Relaxed structures: RhSn

The crystal structure of RhSn was changed from P213 to CuPt type, C2/m or CsCl type. The composition was held, and the atoms and the lattice relaxed within each structure's symmetry.

RhSn (P213), relaxed in MS2 (VASP):
{"group": "P2_13", "cell": {"a": 5.123}, "sites": [["Rh", "4a", 0.1031, 0.1031, 0.1031], ["Sn", "4a", 0.0905, 0.5905, 0.9095]]}

RhSn (R-3m), relaxed in r2SCAN (VASP):
{"group": "R-3m", "cell": {"a": 3.223, "c": 11.926}, "sites": [["Rh", "3b", 0, 0, 0.5], ["Sn", "3a", 0, 0, 0]]}

RhSn (R-3m), relaxed in PBEsol (Quantum ESPRESSO):
{"group": "R-3m", "cell": {"a": 3.18, "c": 11.949}, "sites": [["Rh", "3b", 0, 0, 0.5], ["Sn", "3a", 0, 0, 0]]}

RhSn (R-3m), relaxed in BEEF-vdW (VASP):
{"group": "R-3m", "cell": {"a": 3.255, "c": 12.14}, "sites": [["Rh", "3b", 0, 0, 0.5], ["Sn", "3a", 0, 0, 0]]}

RhSn (C2/m), relaxed in r2SCAN (VASP):
{"group": "C2/m", "cell": {"a": 9.612, "b": 3.367, "c": 4.41, "beta": 102.84}, "sites": [["Rh", "4i", 0.1121, 0, 0.2965], ["Sn", "4i", 0.1207, 0.5, 0.8031]]}

RhSn (C2/m), relaxed in PBEsol (Quantum ESPRESSO):
{"group": "C2/m", "cell": {"a": 9.556, "b": 3.332, "c": 4.397, "beta": 103.26}, "sites": [["Rh", "4i", 0.1127, 0, 0.2986], ["Sn", "4i", 0.1209, 0.5, 0.8041]]}

RhSn (C2/m), relaxed in BEEF-vdW (VASP):
{"group": "C2/m", "cell": {"a": 9.755, "b": 3.396, "c": 4.48, "beta": 103.16}, "sites": [["Rh", "4i", 0.1126, 0, 0.2978], ["Sn", "4i", 0.1208, 0.5, 0.8035]]}

RhSn (Pm-3m), relaxed in r2SCAN (VASP):
{"group": "Pm-3m", "cell": {"a": 3.24}, "sites": [["Rh", "1b", 0.5, 0.5, 0.5], ["Sn", "1a", 0, 0, 0]]}

RhSn (Pm-3m), relaxed in PBEsol (Quantum ESPRESSO):
{"group": "Pm-3m", "cell": {"a": 3.222}, "sites": [["Rh", "1b", 0.5, 0.5, 0.5], ["Sn", "1a", 0, 0, 0]]}

RhSn (Pm-3m), relaxed in BEEF-vdW (VASP):
{"group": "Pm-3m", "cell": {"a": 3.286}, "sites": [["Rh", "1b", 0.5, 0.5, 0.5], ["Sn", "1a", 0, 0, 0]]}

RhSn (Pm-3m), relaxed in MS2 (VASP):
{"group": "Pm-3m", "cell": {"a": 3.22}, "sites": [["Rh", "1b", 0.5, 0.5, 0.5], ["Sn", "1a", 0, 0, 0]]}
